Relaxed structures: ZrTiSe2Te2

In ZrTiSe2Te2, one Se atom in 8 (next to 2 Ti and 1 Zr) was replaced by P, Cl or As. All runs used one cell of 24 atoms, in which the atoms and the lattice relaxed.

ZrTiSe2Te2 (Pm), relaxed in PBE+D3(BJ) (GPAW):
{"group": "Pm", "cell": {"a": 6.249, "b": 3.691, "c": 6.381, "beta": 90.04}, "sites": [["Se", "1a", 0.2649, 0, 0.68], ["Se", "1b", 0.2524, 0.5, 0.1532], ["Te", "1a", 0.7173, 0, 0.3253], ["Te", "1b", 0.7242, 0.5, 0.8417], ["Ti", "1a", 0.0174, 0, 0.9999], ["Zr", "1b", 0.0238, 0.5, 0.4999]]}

P substituting for Se (next to 2 Ti and 1 Zr) in ZrTiSe2Te2 (Pm), 1 in 8, relaxed in PBE+D3(BJ) (GPAW):
24
Lattice="-6.3536 0 -6.2177 6.3903 0 -6.206 -0.0184 -7.3606 6.2119" pbc="T T T"
Se 4.348 -0.012 -7.856
Se 1.006 -1.836 -7.78
Zr 3.217 -1.857 -6.354
Zr -3.155 -1.823 -6.359
Ti 0.005 -3.67 -6.318
Te -0.998 -5.52 -4.488
Te 5.395 -1.861 -4.49
Te -0.977 -1.819 -4.496
Te -4.281 -3.675 -4.448
Te 2.08 -3.693 -4.429
Te 2.091 -0.005 -4.442
Se -2.039 -7.346 -1.664
Se -2.039 -3.695 -1.664
Se -5.411 -5.52 -1.574
Se 4.33 -3.669 -1.644
Se 0.987 -1.845 -1.568
P 0.968 -5.52 -1.498
Ti 0.041 -7.287 -0.157
Zr -3.191 -5.52 -0.16
Zr 3.13 -5.52 -0.177
Ti 0.041 -3.754 -0.157
Ti -0.014 -0.011 -0.106
Te -1.021 -5.52 1.723
Te -4.31 -7.348 1.777

Cl substituting for Se (next to 2 Ti and 1 Zr) in ZrTiSe2Te2 (Pm), 1 in 8, relaxed in PBE+D3(BJ) (GPAW):
24
Lattice="-6.3678 0 -6.2743 6.4067 0 -6.2648 -0.0194 -7.374 6.2695" pbc="T T T"
Se 0.99 -1.842 -7.875
Se -2 -0.01 -7.927
Ti 0.046 -3.705 -6.408
Zr -3.201 -1.862 -6.433
Zr 3.187 -1.825 -6.428
Ti -0.042 -0.109 -6.314
Te -0.98 -5.531 -4.556
Te -4.289 -3.691 -4.519
Te 2.087 -3.694 -4.518
Te -1.015 -1.872 -4.543
Te 5.372 -1.815 -4.539
Se 4.334 -7.362 -1.675
Se -2.019 -3.677 -1.658
Se 4.334 -3.699 -1.675
Se -5.378 -5.531 -1.619
Se 0.97 -1.845 -1.606
Cl 0.994 -5.531 -1.421
Zr -3.166 -5.531 -0.155
Zr 3.262 -5.531 -0.128
Ti -0.061 -3.578 -0.045
Te -4.319 -7.367 1.747
Te -0.995 -5.531 1.715
Te 2.079 -7.37 1.756
Ti 0.007 -7.356 6.131

As substituting for Se (next to 2 Ti and 1 Zr) in ZrTiSe2Te2 (Pm), 1 in 8, relaxed in PBE+D3(BJ) (GPAW):
24
Lattice="-6.3596 0 -6.2135 6.3987 0 -6.2044 -0.0196 -7.3701 6.2089" pbc="T T T"
Se 1.006 -1.848 -7.778
Se 4.359 -0.007 -7.85
Zr -3.16 -1.835 -6.354
Ti 0.013 -3.677 -6.306
Zr 3.219 -1.85 -6.35
Te -0.994 -5.528 -4.475
Te 5.395 -1.857 -4.482
Te -0.984 -1.828 -4.486
Te -4.29 -3.684 -4.445
Te 2.09 -3.692 -4.426
Te 2.089 -0.001 -4.441
Se -2.049 -7.362 -1.66
Se -2.049 -3.693 -1.66
Se -5.414 -5.528 -1.566
As 0.97 -5.528 -1.617
Se 4.34 -3.678 -1.641
Se 0.986 -1.837 -1.569
Zr -3.193 -5.528 -0.152
Zr 3.164 -5.528 -0.158
Ti 0.023 -7.332 -0.142
Ti 0.023 -3.723 -0.142
Ti -0.007 -0.008 -0.097
Te -1.015 -5.528 1.719
Te -4.309 -7.363 1.778
